Relaxed structures: MoCo3Si5

In MoCo3Si5, every Mo atom was replaced by Nb, Ta or W. Each began in the structure of MoCo3Si5, and the atoms and the lattice relaxed within its symmetry.

MoCo3Si5 (I-4m2), relaxed in PBEsol (our DFT code):
{"group": "I-4m2", "cell": {"a": 3.792, "c": 16.313}, "sites": [["Co", "2b", 0, 0, 0.5], ["Co", "4e", 0, 0, 0.1663], ["Mo", "2d", 0, 0.5, 0.75], ["Si", "2c", 0, 0.5, 0.25], ["Si", "4f", 0, 0.5, 0.0795], ["Si", "4f", 0, 0.5, 0.5825]]}

MoCo3Si5 (I-4m2), relaxed in LDA (GPAW):
{"group": "I-4m2", "cell": {"a": 3.77, "c": 16.223}, "sites": [["Co", "2b", 0, 0, 0.5], ["Co", "4e", 0, 0, 0.1666], ["Mo", "2d", 0, 0.5, 0.75], ["Si", "2c", 0, 0.5, 0.25], ["Si", "4f", 0, 0.5, 0.0797], ["Si", "4f", 0, 0.5, 0.5827]]}

MoCo3Si5 (I-4m2), relaxed in SCAN+rVV10 (VASP):
{"group": "I-4m2", "cell": {"a": 3.784, "c": 16.285}, "sites": [["Co", "2b", 0, 0, 0.5], ["Co", "4e", 0, 0, 0.1663], ["Mo", "2d", 0, 0.5, 0.75], ["Si", "2c", 0, 0.5, 0.25], ["Si", "4f", 0, 0.5, 0.0794], ["Si", "4f", 0, 0.5, 0.5824]]}

MoCo3Si5 (I-4m2), relaxed in r2SCAN+rVV10 (our DFT code):
{"group": "I-4m2", "cell": {"a": 3.794, "c": 16.305}, "sites": [["Co", "2b", 0, 0, 0.5], ["Co", "4e", 0, 0, 0.1664], ["Mo", "2d", 0, 0.5, 0.75], ["Si", "2c", 0, 0.5, 0.25], ["Si", "4f", 0, 0.5, 0.0795], ["Si", "4f", 0, 0.5, 0.5821]]}

MoCo3Si5 (I-4m2), relaxed in HSE06 (our DFT code):
{"group": "I-4m2", "cell": {"a": 3.767, "c": 16.423}, "sites": [["Co", "2b", 0, 0, 0.5], ["Co", "4e", 0, 0, 0.1673], ["Mo", "2d", 0, 0.5, 0.75], ["Si", "2c", 0, 0.5, 0.25], ["Si", "4f", 0, 0.5, 0.0804], ["Si", "4f", 0, 0.5, 0.5833]]}

MoCo3Si5 (I-4m2), relaxed in AM05 (SIESTA):
{"group": "I-4m2", "cell": {"a": 3.796, "c": 16.304}, "sites": [["Co", "2b", 0, 0, 0.5], ["Co", "4e", 0, 0, 0.1661], ["Mo", "2d", 0, 0.5, 0.75], ["Si", "2c", 0, 0.5, 0.25], ["Si", "4f", 0, 0.5, 0.0799], ["Si", "4f", 0, 0.5, 0.5822]]}

NbCo3Si5 (I-4m2), relaxed in PBEsol (our DFT code):
{"group": "I-4m2", "cell": {"a": 3.825, "c": 16.374}, "sites": [["Co", "2b", 0, 0, 0.5], ["Co", "4e", 0, 0, 0.1618], ["Nb", "2d", 0, 0.5, 0.75], ["Si", "2c", 0, 0.5, 0.25], ["Si", "4f", 0, 0.5, 0.0801], ["Si", "4f", 0, 0.5, 0.5804]]}

NbCo3Si5 (I-4m2), relaxed in SCAN+rVV10 (VASP):
{"group": "I-4m2", "cell": {"a": 3.824, "c": 16.291}, "sites": [["Co", "2b", 0, 0, 0.5], ["Co", "4e", 0, 0, 0.1614], ["Nb", "2d", 0, 0.5, 0.75], ["Si", "2c", 0, 0.5, 0.25], ["Si", "4f", 0, 0.5, 0.0798], ["Si", "4f", 0, 0.5, 0.58]]}

NbCo3Si5 (I-4m2), relaxed in r2SCAN+rVV10 (our DFT code):
{"group": "I-4m2", "cell": {"a": 3.829, "c": 16.361}, "sites": [["Co", "2b", 0, 0, 0.5], ["Co", "4e", 0, 0, 0.1617], ["Nb", "2d", 0, 0.5, 0.75], ["Si", "2c", 0, 0.5, 0.25], ["Si", "4f", 0, 0.5, 0.0801], ["Si", "4f", 0, 0.5, 0.58]]}

NbCo3Si5 (I-4m2), relaxed in HSE06 (our DFT code):
{"group": "I-4m2", "cell": {"a": 3.824, "c": 16.277}, "sites": [["Co", "2b", 0, 0, 0.5], ["Co", "4e", 0, 0, 0.1618], ["Nb", "2d", 0, 0.5, 0.75], ["Si", "2c", 0, 0.5, 0.25], ["Si", "4f", 0, 0.5, 0.0803], ["Si", "4f", 0, 0.5, 0.5798]]}

TaCo3Si5 (I-4m2), relaxed in PBEsol (our DFT code):
{"group": "I-4m2", "cell": {"a": 3.827, "c": 16.36}, "sites": [["Co", "2b", 0, 0, 0.5], ["Co", "4e", 0, 0, 0.1619], ["Si", "2c", 0, 0.5, 0.25], ["Si", "4f", 0, 0.5, 0.0802], ["Si", "4f", 0, 0.5, 0.5803], ["Ta", "2d", 0, 0.5, 0.75]]}

TaCo3Si5 (I-4m2), relaxed in SCAN+rVV10 (VASP):
{"group": "I-4m2", "cell": {"a": 3.821, "c": 16.259}, "sites": [["Co", "2b", 0, 0, 0.5], ["Co", "4e", 0, 0, 0.162], ["Si", "2c", 0, 0.5, 0.25], ["Si", "4f", 0, 0.5, 0.0801], ["Si", "4f", 0, 0.5, 0.5802], ["Ta", "2d", 0, 0.5, 0.75]]}

TaCo3Si5 (I-4m2), relaxed in r2SCAN+rVV10 (our DFT code):
{"group": "I-4m2", "cell": {"a": 3.828, "c": 16.344}, "sites": [["Co", "2b", 0, 0, 0.5], ["Co", "4e", 0, 0, 0.1618], ["Si", "2c", 0, 0.5, 0.25], ["Si", "4f", 0, 0.5, 0.0802], ["Si", "4f", 0, 0.5, 0.5801], ["Ta", "2d", 0, 0.5, 0.75]]}

TaCo3Si5 (I-4m2), relaxed in HSE06 (our DFT code):
{"group": "I-4m2", "cell": {"a": 3.827, "c": 16.268}, "sites": [["Co", "2b", 0, 0, 0.5], ["Co", "4e", 0, 0, 0.1618], ["Si", "2c", 0, 0.5, 0.25], ["Si", "4f", 0, 0.5, 0.0804], ["Si", "4f", 0, 0.5, 0.5798], ["Ta", "2d", 0, 0.5, 0.75]]}

WCo3Si5 (I-4m2), relaxed in PBEsol (our DFT code):
{"group": "I-4m2", "cell": {"a": 3.799, "c": 16.322}, "sites": [["Co", "2b", 0, 0, 0.5], ["Co", "4e", 0, 0, 0.1663], ["Si", "2c", 0, 0.5, 0.25], ["Si", "4f", 0, 0.5, 0.0794], ["Si", "4f", 0, 0.5, 0.5824], ["W", "2d", 0, 0.5, 0.75]]}

WCo3Si5 (I-4m2), relaxed in LDA (GPAW):
{"group": "I-4m2", "cell": {"a": 3.777, "c": 16.233}, "sites": [["Co", "2b", 0, 0, 0.5], ["Co", "4e", 0, 0, 0.1666], ["Si", "2c", 0, 0.5, 0.25], ["Si", "4f", 0, 0.5, 0.0796], ["Si", "4f", 0, 0.5, 0.5825], ["W", "2d", 0, 0.5, 0.75]]}

WCo3Si5 (I-4m2), relaxed in SCAN+rVV10 (VASP):
{"group": "I-4m2", "cell": {"a": 3.785, "c": 16.288}, "sites": [["Co", "2b", 0, 0, 0.5], ["Co", "4e", 0, 0, 0.1667], ["Si", "2c", 0, 0.5, 0.25], ["Si", "4f", 0, 0.5, 0.0796], ["Si", "4f", 0, 0.5, 0.5825], ["W", "2d", 0, 0.5, 0.75]]}

WCo3Si5 (I-4m2), relaxed in r2SCAN+rVV10 (our DFT code):
{"group": "I-4m2", "cell": {"a": 3.798, "c": 16.31}, "sites": [["Co", "2b", 0, 0, 0.5], ["Co", "4e", 0, 0, 0.1664], ["Si", "2c", 0, 0.5, 0.25], ["Si", "4f", 0, 0.5, 0.0795], ["Si", "4f", 0, 0.5, 0.5821], ["W", "2d", 0, 0.5, 0.75]]}

WCo3Si5 (I-4m2), relaxed in HSE06 (our DFT code):
{"group": "I-4m2", "cell": {"a": 3.777, "c": 16.42}, "sites": [["Co", "2b", 0, 0, 0.5], ["Co", "4e", 0, 0, 0.1671], ["Si", "2c", 0, 0.5, 0.25], ["Si", "4f", 0, 0.5, 0.0803], ["Si", "4f", 0, 0.5, 0.5831], ["W", "2d", 0, 0.5, 0.75]]}

WCo3Si5 (I-4m2), relaxed in AM05 (SIESTA):
{"group": "I-4m2", "cell": {"a": 3.803, "c": 16.309}, "sites": [["Co", "2b", 0, 0, 0.5], ["Co", "4e", 0, 0, 0.1661], ["Si", "2c", 0, 0.5, 0.25], ["Si", "4f", 0, 0.5, 0.0798], ["Si", "4f", 0, 0.5, 0.5821], ["W", "2d", 0, 0.5, 0.75]]}
